Relaxed structures: Bi3SbSe2Te4

Biaxial strain was applied to Bi3SbSe2Te4 in the (010) plane. Positive strain is tensile. Indices refer to the conventional cell of the ordered crystal (Pm). On the hexagonal axes of the simpler crystal in which Bi and Sb aren't told apart, (010) is of the type {11-20}. The atoms and the rest of the lattice relaxed, so that the only stress is the imposed one.

Bi3SbSe2Te4 (Pm), -2% biaxial strain in the (010) plane, relaxed in HSE06+D3 (VASP):
{"group": "Pm", "cell": {"a": 7.24, "b": 4.3, "c": 10.287, "beta": 103.54}, "sites": [["Bi", "1a", 0.3951, 0, 0.1782], ["Bi", "1b", 0.106, 0.5, 0.8203], ["Bi", "1b", 0.8968, 0.5, 0.1849], ["Sb", "1a", 0.6001, 0, 0.8147], ["Se", "1a", 0.9981, 0, 0.9989], ["Se", "1b", 0.5009, 0.5, 0.9957], ["Te", "1a", 0.2175, 0, 0.6444], ["Te", "1a", 0.7901, 0, 0.3599], ["Te", "1b", 0.2918, 0.5, 0.3558], ["Te", "1b", 0.7037, 0.5, 0.6473]]}

Bi3SbSe2Te4 (Pm), -2% biaxial strain in the (010) plane, relaxed in rev-vdW-DF2 (VASP):
{"group": "Pm", "cell": {"a": 7.311, "b": 4.356, "c": 10.177, "beta": 103.8}, "sites": [["Bi", "1a", 0.3954, 0, 0.1804], ["Bi", "1b", 0.1052, 0.5, 0.8172], ["Bi", "1b", 0.8962, 0.5, 0.1866], ["Sb", "1a", 0.6019, 0, 0.8143], ["Se", "1a", 0.9967, 0, 0.9988], ["Se", "1b", 0.5019, 0.5, 0.9959], ["Te", "1a", 0.215, 0, 0.6374], ["Te", "1a", 0.7912, 0, 0.3667], ["Te", "1b", 0.2933, 0.5, 0.3621], ["Te", "1b", 0.7033, 0.5, 0.6404]]}

Bi3SbSe2Te4 (Pm), -2% biaxial strain in the (010) plane, relaxed in r2SCAN+D3(BJ) (VASP):
{"group": "Pm", "cell": {"a": 7.264, "b": 4.319, "c": 10.335, "beta": 103.52}, "sites": [["Bi", "1a", 0.395, 0, 0.1775], ["Bi", "1b", 0.1058, 0.5, 0.8207], ["Bi", "1b", 0.8962, 0.5, 0.1838], ["Sb", "1a", 0.6011, 0, 0.8164], ["Se", "1a", 0.9978, 0, 0.9989], ["Se", "1b", 0.5012, 0.5, 0.9959], ["Te", "1a", 0.2173, 0, 0.6452], ["Te", "1a", 0.7898, 0, 0.3589], ["Te", "1b", 0.2914, 0.5, 0.3547], ["Te", "1b", 0.7044, 0.5, 0.648]]}

Bi3SbSe2Te4 (Pm), -1% biaxial strain in the (010) plane, relaxed in HSE06+D3 (VASP):
{"group": "Pm", "cell": {"a": 7.314, "b": 4.279, "c": 10.392, "beta": 103.54}, "sites": [["Bi", "1a", 0.3935, 0, 0.1769], ["Bi", "1b", 0.1077, 0.5, 0.8219], ["Bi", "1b", 0.8956, 0.5, 0.1837], ["Sb", "1a", 0.6011, 0, 0.8157], ["Se", "1a", 0.999, 0, 0.9989], ["Se", "1b", 0.5002, 0.5, 0.9958], ["Te", "1a", 0.2213, 0, 0.6476], ["Te", "1a", 0.7867, 0, 0.3565], ["Te", "1b", 0.2882, 0.5, 0.3529], ["Te", "1b", 0.7067, 0.5, 0.6502]]}

Bi3SbSe2Te4 (Pm), -1% biaxial strain in the (010) plane, relaxed in rev-vdW-DF2 (VASP):
{"group": "Pm", "cell": {"a": 7.386, "b": 4.329, "c": 10.281, "beta": 103.8}, "sites": [["Bi", "1a", 0.3944, 0, 0.1798], ["Bi", "1b", 0.1062, 0.5, 0.8182], ["Bi", "1b", 0.8953, 0.5, 0.1854], ["Sb", "1a", 0.6027, 0, 0.8154], ["Se", "1a", 0.9972, 0, 0.9987], ["Se", "1b", 0.5015, 0.5, 0.996], ["Te", "1a", 0.2183, 0, 0.6399], ["Te", "1a", 0.7885, 0, 0.3638], ["Te", "1b", 0.2901, 0.5, 0.3599], ["Te", "1b", 0.7058, 0.5, 0.6428]]}

Bi3SbSe2Te4 (Pm), -1% biaxial strain in the (010) plane, relaxed in r2SCAN+D3(BJ) (VASP):
{"group": "Pm", "cell": {"a": 7.338, "b": 4.296, "c": 10.441, "beta": 103.52}, "sites": [["Bi", "1a", 0.3936, 0, 0.1765], ["Bi", "1b", 0.1073, 0.5, 0.822], ["Bi", "1b", 0.8951, 0.5, 0.1826], ["Sb", "1a", 0.602, 0, 0.8173], ["Se", "1a", 0.9985, 0, 0.9989], ["Se", "1b", 0.5006, 0.5, 0.996], ["Te", "1a", 0.221, 0, 0.648], ["Te", "1a", 0.7866, 0, 0.3558], ["Te", "1b", 0.2879, 0.5, 0.3522], ["Te", "1b", 0.7074, 0.5, 0.6506]]}

Bi3SbSe2Te4 (Pm), +1% biaxial strain in the (010) plane, relaxed in HSE06+D3 (VASP):
{"group": "Pm", "cell": {"a": 7.462, "b": 4.244, "c": 10.601, "beta": 103.54}, "sites": [["Bi", "1a", 0.3893, 0, 0.1737], ["Bi", "1b", 0.1121, 0.5, 0.8257], ["Bi", "1b", 0.893, 0.5, 0.1809], ["Sb", "1a", 0.6035, 0, 0.818], ["Se", "1a", 0.0014, 0, 0.999], ["Se", "1b", 0.4981, 0.5, 0.9959], ["Te", "1a", 0.2298, 0, 0.6547], ["Te", "1a", 0.7796, 0, 0.3488], ["Te", "1b", 0.2801, 0.5, 0.3462], ["Te", "1b", 0.713, 0.5, 0.6571]]}

Bi3SbSe2Te4 (Pm), +1% biaxial strain in the (010) plane, relaxed in rev-vdW-DF2 (VASP):
{"group": "Pm", "cell": {"a": 7.535, "b": 4.281, "c": 10.488, "beta": 103.8}, "sites": [["Bi", "1a", 0.3916, 0, 0.1777], ["Bi", "1b", 0.109, 0.5, 0.8206], ["Bi", "1b", 0.893, 0.5, 0.1827], ["Sb", "1a", 0.605, 0, 0.8177], ["Se", "1a", 0.9985, 0, 0.9988], ["Se", "1b", 0.5005, 0.5, 0.9962], ["Te", "1a", 0.2259, 0, 0.646], ["Te", "1a", 0.7819, 0, 0.3575], ["Te", "1b", 0.283, 0.5, 0.3544], ["Te", "1b", 0.7117, 0.5, 0.6484]]}

Bi3SbSe2Te4 (Pm), +1% biaxial strain in the (010) plane, relaxed in r2SCAN+D3(BJ) (VASP):
{"group": "Pm", "cell": {"a": 7.486, "b": 4.255, "c": 10.652, "beta": 103.52}, "sites": [["Bi", "1a", 0.39, 0, 0.1739], ["Bi", "1b", 0.111, 0.5, 0.8251], ["Bi", "1b", 0.8925, 0.5, 0.1799], ["Sb", "1a", 0.6044, 0, 0.8195], ["Se", "1a", 0.0004, 0, 0.999], ["Se", "1b", 0.4991, 0.5, 0.9961], ["Te", "1a", 0.2291, 0, 0.6545], ["Te", "1a", 0.7797, 0, 0.3489], ["Te", "1b", 0.2802, 0.5, 0.3462], ["Te", "1b", 0.7136, 0.5, 0.6567]]}

Bi3SbSe2Te4 (Pm), +2% biaxial strain in the (010) plane, relaxed in HSE06+D3 (VASP):
{"group": "Pm", "cell": {"a": 7.536, "b": 4.23, "c": 10.706, "beta": 103.54}, "sites": [["Bi", "1a", 0.3868, 0, 0.1718], ["Bi", "1b", 0.115, 0.5, 0.8279], ["Bi", "1b", 0.8916, 0.5, 0.1793], ["Sb", "1a", 0.6048, 0, 0.8193], ["Se", "1a", 0.0032, 0, 0.999], ["Se", "1b", 0.4964, 0.5, 0.9961], ["Te", "1a", 0.2345, 0, 0.6586], ["Te", "1a", 0.7761, 0, 0.3446], ["Te", "1b", 0.2756, 0.5, 0.3425], ["Te", "1b", 0.716, 0.5, 0.661]]}

Bi3SbSe2Te4 (Pm), +2% biaxial strain in the (010) plane, relaxed in rev-vdW-DF2 (VASP):
{"group": "Pm", "cell": {"a": 7.609, "b": 4.261, "c": 10.592, "beta": 103.8}, "sites": [["Bi", "1a", 0.3897, 0, 0.1761], ["Bi", "1b", 0.1109, 0.5, 0.8222], ["Bi", "1b", 0.8917, 0.5, 0.1814], ["Sb", "1a", 0.6063, 0, 0.819], ["Se", "1a", 0.9993, 0, 0.9989], ["Se", "1b", 0.4998, 0.5, 0.9963], ["Te", "1a", 0.23, 0, 0.6494], ["Te", "1a", 0.7782, 0, 0.3538], ["Te", "1b", 0.2792, 0.5, 0.3512], ["Te", "1b", 0.7148, 0.5, 0.6517]]}

Bi3SbSe2Te4 (Pm), +2% biaxial strain in the (010) plane, relaxed in r2SCAN+D3(BJ) (VASP):
{"group": "Pm", "cell": {"a": 7.56, "b": 4.238, "c": 10.757, "beta": 103.52}, "sites": [["Bi", "1a", 0.3878, 0, 0.1723], ["Bi", "1b", 0.1133, 0.5, 0.827], ["Bi", "1b", 0.8911, 0.5, 0.1785], ["Sb", "1a", 0.6055, 0, 0.8206], ["Se", "1a", 0.0019, 0, 0.9991], ["Se", "1b", 0.4979, 0.5, 0.9962], ["Te", "1a", 0.2333, 0, 0.6579], ["Te", "1a", 0.7763, 0, 0.3452], ["Te", "1b", 0.2761, 0.5, 0.343], ["Te", "1b", 0.7167, 0.5, 0.6601]]}

Bi3SbSe2Te4 (Pm), +2% biaxial strain in the (010) plane, other dimensions held, relaxed in HSE06+D3 (VASP):
{"group": "Pm", "cell": {"a": 7.536, "b": 4.262, "c": 10.706, "beta": 103.54}, "sites": [["Bi", "1a", 0.3873, 0, 0.1714], ["Bi", "1b", 0.1145, 0.5, 0.8284], ["Bi", "1b", 0.8924, 0.5, 0.179], ["Sb", "1a", 0.6038, 0, 0.8196], ["Se", "1a", 0.0037, 0, 0.999], ["Se", "1b", 0.496, 0.5, 0.9962], ["Te", "1a", 0.2334, 0, 0.6595], ["Te", "1a", 0.7775, 0, 0.3435], ["Te", "1b", 0.2766, 0.5, 0.3415], ["Te", "1b", 0.7147, 0.5, 0.662]]}

Bi3SbSe2Te4 (Pm), +2% biaxial strain in the (010) plane, other dimensions held, relaxed in rev-vdW-DF2 (VASP):
{"group": "Pm", "cell": {"a": 7.609, "b": 4.303, "c": 10.592, "beta": 103.8}, "sites": [["Bi", "1a", 0.3903, 0, 0.1756], ["Bi", "1b", 0.1104, 0.5, 0.8228], ["Bi", "1b", 0.8924, 0.5, 0.1808], ["Sb", "1a", 0.6055, 0, 0.8195], ["Se", "1a", 0.9996, 0, 0.9988], ["Se", "1b", 0.4997, 0.5, 0.9964], ["Te", "1a", 0.2287, 0, 0.6506], ["Te", "1a", 0.7796, 0, 0.3525], ["Te", "1b", 0.2804, 0.5, 0.3499], ["Te", "1b", 0.7135, 0.5, 0.653]]}

Bi3SbSe2Te4 (Pm), +2% biaxial strain in the (010) plane, other dimensions held, relaxed in r2SCAN+D3(BJ) (VASP):
{"group": "Pm", "cell": {"a": 7.56, "b": 4.274, "c": 10.757, "beta": 103.52}, "sites": [["Bi", "1a", 0.3883, 0, 0.1718], ["Bi", "1b", 0.1128, 0.5, 0.8276], ["Bi", "1b", 0.8918, 0.5, 0.178], ["Sb", "1a", 0.6047, 0, 0.8211], ["Se", "1a", 0.0023, 0, 0.9991], ["Se", "1b", 0.4977, 0.5, 0.9963], ["Te", "1a", 0.2322, 0, 0.659], ["Te", "1a", 0.7776, 0, 0.344], ["Te", "1b", 0.2773, 0.5, 0.3418], ["Te", "1b", 0.7154, 0.5, 0.6613]]}
